Relaxed structures: Zn3SeTe2

In Zn3SeTe2, one Te atom in 10 was replaced by As, Sb or I. All runs used one cell of 30 atoms, in which the atoms and the lattice relaxed.

As substituting for Te in Zn3SeTe2 (I-4m2), 1 in 10, relaxed in PBEsol:
30
Lattice="4.1542 8.3611 0 -8.3202 4.1864 0 2.083 -6.2737 8.807" pbc="T T T"
Zn -2.075 2.265 0.137
Zn -2.089 6.1 0.137
Te -6.208 4.182 1.542
As -2.082 4.183 1.544
Te 2.044 4.184 1.542
Te -2.088 8.337 1.519
Te 2.079 8.39 1.519
Zn -3.999 4.184 2.974
Zn -0.165 4.181 2.974
Zn 0.005 0.003 3.084
Zn -4.169 8.363 3.084
Zn -0.005 8.363 3.09
Se 0.001 -2.091 4.403
Se -4.148 2.107 4.382
Se 0 2.108 4.381
Se -4.164 6.258 4.381
Se -0.016 6.258 4.382
Zn -2.099 -2.096 5.729
Zn 2.101 -2.086 5.729
Zn -2.073 2.074 5.72
Zn 2.078 2.09 5.724
Zn -2.091 6.292 5.72
Te 2.052 -4.173 7.285
Te -2.049 -0.009 7.285
Te 2.041 0 7.284
Te -2.082 4.183 7.257
Te 2.116 4.179 7.284
Zn -4.159 0.002 8.801
Zn 4.148 0.002 8.806
Zn 0.008 4.177 8.806

Sb substituting for Te in Zn3SeTe2 (I-4m2), 1 in 10, spin-polarized, relaxed in PBEsol:
30
Lattice="4.1777 8.3984 0 -8.3435 4.1932 0 2.0829 -6.2958 8.8903" pbc="T T T"
Zn -2.094 2.137 0.035
Zn -2.074 6.257 0.035
Sb -2.084 4.197 1.537
Te -2.078 8.407 1.536
Te 2.087 8.385 1.536
Te -6.243 4.202 1.558
Te 2.075 4.191 1.558
Zn -0.007 -0.002 3.108
Zn -4.113 4.19 3.109
Zn -0.056 4.203 3.109
Zn -4.161 8.396 3.108
Zn 0.005 8.396 3.117
Se -0.001 -2.099 4.441
Se -4.183 2.091 4.45
Se 0.002 2.09 4.441
Se -4.17 6.304 4.441
Se 0.015 6.303 4.45
Zn -2.083 -2.091 5.795
Zn 2.08 -2.107 5.795
Zn -2.089 2.095 5.773
Zn 2.088 2.1 5.773
Zn -2.079 6.298 5.773
Te 2.073 -4.209 7.339
Te -2.076 0.011 7.339
Te 2.082 0.007 7.326
Te -2.084 4.197 7.329
Te 2.094 4.193 7.326
Zn -4.173 -0.002 8.888
Zn 4.168 -0.017 8.889
Zn 0.008 4.217 8.889

I substituting for Te in Zn3SeTe2 (I-4m2), 1 in 10, relaxed in PBEsol:
30
Lattice="4.2102 8.447 0 -8.4219 4.2243 0 2.1059 -6.3356 8.9184" pbc="T T T"
Zn -6.317 6.336 0.018
Zn 2.111 6.35 0.005
Zn -2.112 10.545 0.005
Te -6.31 4.217 1.546
Te 2.098 4.23 1.546
I -2.106 4.224 1.551
Te -2.11 8.448 1.572
Te 2.109 8.447 1.572
Zn 0.016 -0.007 3.123
Zn -0.001 8.447 3.127
Zn -4.228 8.455 3.123
Zn -4.35 4.24 3.263
Zn 0.138 4.208 3.263
Se 0 -2.112 4.442
Se -4.213 2.1 4.462
Se -0.014 2.079 4.477
Se 0.002 6.347 4.462
Se -4.197 6.369 4.477
Zn -2.09 -2.109 5.774
Zn 2.09 -2.115 5.774
Zn -2.119 2.12 5.808
Zn 2.105 2.112 5.79
Zn -2.092 6.328 5.808
Te 2.133 -4.214 7.342
Te -2.133 -0.009 7.342
Te 2.13 -0.007 7.34
Te 2.08 4.23 7.34
Te -2.106 4.224 7.366
Zn 0.002 -4.368 8.8
Zn -0.001 0.144 8.8
